Relaxed structures: InAl7P4As4

One point defect at a time was put into InAl7P4As4: As-on-Al antisite (site 7 of 7); As interstitial. The perfect cell has 32 atoms. Its lattice was held, and the atoms relaxed.

InAl7P4As4 (Pm), relaxed in r2SCAN+rVV10:
{"group": "Pm", "cell": {"a": 6.862, "b": 3.962, "c": 13.036, "beta": 90.0}, "sites": [["Al", "1a", 0.3401, 0, 0.25], ["Al", "1a", 0.6629, 0, 0.0037], ["Al", "1a", 0.6688, 0, 0.5034], ["Al", "1b", 0.1646, 0.5, 0.5004], ["Al", "1b", 0.1704, 0.5, 0.0007], ["Al", "1b", 0.8263, 0.5, 0.2473], ["Al", "1b", 0.8331, 0.5, 0.7467], ["As", "1a", 0.3355, 0, 0.4387], ["As", "1b", 0.1663, 0.5, 0.1885], ["As", "1b", 0.8311, 0.5, 0.4357], ["As", "1b", 0.8324, 0.5, 0.9364], ["In", "1a", 0.3343, 0, 0.7516], ["P", "1a", 0.3341, 0, 0.9466], ["P", "1a", 0.6667, 0, 0.1872], ["P", "1a", 0.6812, 0, 0.6854], ["P", "1b", 0.1522, 0.5, 0.6818]]}

A neutral As-on-Al antisite (site 7 of 7) in InAl7P4As4 (Pm), 32-atom cell, relaxed in r2SCAN:
32
Lattice="0 -7.9459 0 -6.8755 3.9729 0.0002 0.0004 -3.9729 -13.0665" pbc="T T T"
Al -5.696 -5.953 -13.06
Al -5.696 -1.993 -13.06
Al -2.318 -7.946 -12.996
Al -2.316 -3.973 -13.042
P -2.301 -7.946 -10.601
As -5.731 -5.948 -10.618
P -2.3 -3.973 -10.647
As -5.731 -1.998 -10.618
Al -1.192 -9.945 -9.867
Al -1.192 -5.946 -9.867
Al -4.565 -7.946 -9.835
Al -4.534 -3.973 -9.812
As -1.117 -5.87 -7.419
As -1.117 -2.076 -7.419
As -4.708 0 -7.396
As -4.57 -3.973 -7.342
As -2.296 -7.946 -6.501
Al -5.744 -5.941 -6.511
Al -2.295 -3.973 -6.466
Al -5.744 -2.004 -6.511
P -5.822 -1.987 -4.152
P -5.822 1.987 -4.152
P -2.184 -3.973 -4.099
P -2.161 0 -3.976
Al -1.13 -5.947 -3.282
Al -1.13 -1.999 -3.282
In -4.571 -3.973 -3.235
In -4.571 0 -3.242
As -1.146 -5.947 -0.811
As -1.146 -1.999 -0.811
P -4.576 -3.973 -0.69
P -4.579 0 -0.7

A neutral As-on-Al antisite (site 7 of 7) in InAl7P4As4 (Pm), 32-atom cell, relaxed in PBEsol:
32
Lattice="0 -7.9348 0 -6.8657 3.9674 0.0007 0.0013 -3.9674 -13.0313" pbc="T T T"
Al -2.316 -7.935 -12.959
Al -2.316 -3.967 -13.01
P -2.294 -7.935 -10.569
As -5.723 -5.94 -10.588
P -2.296 -3.967 -10.621
As -5.723 -1.995 -10.588
Al -1.192 -9.934 -9.841
Al -4.553 -7.935 -9.807
Al -1.192 -5.936 -9.841
Al -4.524 -3.967 -9.789
As -1.112 -5.858 -7.394
As -1.112 -2.077 -7.394
As -4.686 0 -7.365
As -4.56 -3.967 -7.324
As -2.283 -7.935 -6.49
Al -5.73 -5.931 -6.488
Al -5.73 -2.004 -6.488
Al -2.294 -3.967 -6.439
P -2.187 -3.967 -4.079
P -5.811 -1.986 -4.132
P -5.811 1.986 -4.132
P -2.167 0 -3.99
Al -1.134 -5.941 -3.279
Al -1.134 -1.994 -3.279
In -4.566 -3.967 -3.221
In -4.566 0 -3.235
As -1.148 -5.94 -0.811
As -1.148 -1.995 -0.811
P -4.57 -3.967 -0.688
P -4.575 0 -0.703
Al -5.69 -1.978 0.001
Al -5.69 1.978 0.001

A neutral As-on-Al antisite (site 7 of 7) in InAl7P4As4 (Pm), 32-atom cell, relaxed in r2SCAN+rVV10:
32
Lattice="0 -7.9248 0 -6.8622 3.9624 0.0003 0.0005 -3.9624 -13.0358" pbc="T T T"
Al -2.313 -7.925 -12.965
Al -5.685 -5.937 -13.031
Al -2.31 -3.962 -13.011
Al -5.685 -1.988 -13.031
P -2.298 -7.925 -10.575
As -5.722 -5.931 -10.593
P -2.295 -3.962 -10.621
As -5.722 -1.994 -10.593
Al -1.191 -9.918 -9.843
Al -4.558 -7.925 -9.813
Al -1.191 -5.932 -9.843
Al -4.525 -3.962 -9.789
As -1.116 -5.858 -7.399
As -1.116 -2.067 -7.399
As -4.707 0 -7.38
As -4.559 -3.962 -7.326
As -2.299 -7.925 -6.486
Al -5.733 -5.923 -6.495
Al -5.733 -2.002 -6.495
Al -2.291 -3.962 -6.449
P -2.18 -3.962 -4.088
P -5.808 -1.981 -4.141
P -5.808 1.981 -4.141
P -2.152 0 -3.974
Al -1.126 -5.93 -3.274
Al -1.126 -1.995 -3.274
In -4.561 -3.962 -3.225
In -4.556 0 -3.237
As -1.143 -5.931 -0.81
As -1.143 -1.994 -0.81
P -4.566 -3.962 -0.687
P -4.568 0 -0.701

A neutral As interstitial in InAl7P4As4 (Pm), 32-atom cell, relaxed in r2SCAN:
33
Lattice="0 -7.9459 0 -6.8755 3.9729 0.0002 0.0004 -3.9729 -13.0665" pbc="T T T"
Al -5.679 -1.93 -13.053
Al -2.316 -7.923 -13.034
Al -5.678 -5.897 -13.014
Al -2.307 -3.916 -13.014
P -2.305 -7.962 -10.66
P -2.267 -3.913 -10.65
As -5.685 -5.873 -10.554
As -5.709 -1.924 -10.624
Al -1.216 -5.964 -9.943
Al -1.16 -9.905 -9.844
Al -4.531 -7.897 -9.803
Al -4.488 -3.882 -9.744
As -0.371 -7.119 -7.807
As -2.435 -5.843 -7.739
As -1.11 -2.106 -7.364
As -4.667 -0.034 -7.321
As -4.472 -3.86 -7.242
Al -2.326 -8.057 -6.472
Al -5.686 -5.892 -6.517
Al -5.73 -1.986 -6.387
Al -2.242 -3.949 -6.317
P -5.812 2.034 -4.151
P -2.174 -7.91 -4.116
P -5.831 -1.931 -4.072
P -2.168 -3.937 -3.995
Al -1.142 -5.939 -3.262
Al -1.115 -1.93 -3.27
In -4.583 -3.934 -3.212
In -4.554 0.062 -3.224
As -1.123 -5.924 -0.81
As -1.14 -1.941 -0.805
P -4.577 -3.912 -0.684
P -4.564 0.054 -0.69

A neutral As interstitial in InAl7P4As4 (Pm), 32-atom cell, relaxed in PBEsol:
33
Lattice="0 -7.9348 0 -6.8657 3.9674 0.0007 0.0013 -3.9674 -13.0313" pbc="T T T"
Al -2.318 -7.915 -13.003
Al -5.664 -5.884 -12.977
Al -2.31 -3.911 -12.974
Al -5.667 -1.927 -13.017
P -2.293 -7.936 -10.633
P -2.263 -3.885 -10.612
As -5.681 -1.909 -10.583
As -5.665 -5.847 -10.518
Al -1.202 -5.929 -9.947
Al -1.146 -9.868 -9.813
Al -4.506 -7.862 -9.765
Al -4.473 -3.868 -9.688
As -0.377 -7.183 -7.842
As -2.486 -5.882 -7.759
As -1.087 -2.12 -7.338
As -4.677 -0.027 -7.291
As -4.431 -3.804 -7.195
Al -5.651 -5.842 -6.509
Al -2.335 -8.082 -6.445
Al -5.804 -1.969 -6.382
Al -2.179 -4.006 -6.298
P -2.175 -7.904 -4.097
P -5.832 -1.93 -4.06
P -5.803 2.03 -4.144
P -2.17 -3.94 -3.972
Al -1.115 -1.932 -3.261
Al -1.146 -5.937 -3.238
In -4.583 -3.929 -3.21
In -4.553 0.06 -3.224
As -1.119 -5.921 -0.794
As -1.14 -1.939 -0.795
P -4.575 -3.903 -0.688
P -4.559 0.056 -0.696

A neutral As interstitial in InAl7P4As4 (Pm), 32-atom cell, relaxed in r2SCAN+rVV10:
33
Lattice="0 -7.9248 0 -6.8622 3.9624 0.0003 0.0005 -3.9624 -13.0358" pbc="T T T"
Al -2.312 -7.902 -13.004
Al -5.666 -5.879 -12.982
Al -2.303 -3.905 -12.984
Al -5.667 -1.924 -13.024
P -2.3 -7.94 -10.636
P -2.262 -3.899 -10.625
As -5.697 -1.916 -10.598
As -5.671 -5.852 -10.527
Al -1.211 -5.944 -9.924
Al -1.155 -9.876 -9.82
Al -4.52 -7.872 -9.778
Al -4.477 -3.866 -9.715
As -0.372 -7.114 -7.798
As -2.438 -5.837 -7.726
As -1.102 -2.109 -7.347
As -4.665 -0.034 -7.304
As -4.455 -3.838 -7.219
Al -2.327 -8.047 -6.458
Al -5.669 -5.868 -6.505
Al -5.735 -1.978 -6.372
Al -2.226 -3.951 -6.299
P -2.171 -7.89 -4.108
P -5.823 -1.925 -4.062
P -5.801 2.029 -4.144
P -2.165 -3.928 -3.981
Al -1.142 -5.926 -3.25
Al -1.113 -1.925 -3.262
In -4.575 -3.923 -3.205
In -4.545 0.063 -3.218
As -1.119 -5.909 -0.806
As -1.137 -1.936 -0.802
P -4.568 -3.899 -0.683
P -4.555 0.055 -0.69
